Trigonal SnGe4S4Se from first principles

The starting structure is that of SnGe4SeTe4 (R3m), with Te replaced by S.

The geometry is from rev-vdW-DF2 (VASP, 500 eV cutoff) under symmetry constraints.

Computing times, on virtual CPUs of a shared server
Method | k-points | One run
rev-vdW-DF2 (VASP) | 9×9×9 | 3.7 min on 12 CPUs
One run is the wall time to compute the 10-atom cell from scratch, at fixed geometry with those k-points, plus any analysis of its bands, orbitals and charges, which differs between methods.

The formation energy's elemental references include the S8 molecule. In rev-vdW-DF2, the conduction edge lies off the points of symmetry and was only roughly located, which at times puts the electron mass 10% or more off.

The crystal is trigonal (R3m). Its primitive cell in extended XYZ format, in Å:
10
Lattice="1.9402 3.3605 0 -1.9402 3.3605 0 0 -2.2403 16.6498" pbc="T T T"
S 0 2.24 8.373
S 0 4.481 11.541
S 0 0 14.724
S 0 4.481 1.253
Ge 0 4.481 7.075
Ge 0 0 10.239
Ge 0 2.24 13.421
Ge 0 4.481 16.598
Se 0 0 5.122
Sn 0 2.24 3.403

Sn has 3 S at 3.11 and 3 Se at 2.82 Å.

Property | rev-vdW-DF2
Band gap (eV) | 0.33
Formation energy (eV/atom) | −0.365
Volume per atom (Å³) | 21.71
Harmonic-mean electron mass (m_e) | 0.188

In rev-vdW-DF2 the gap is nearly direct.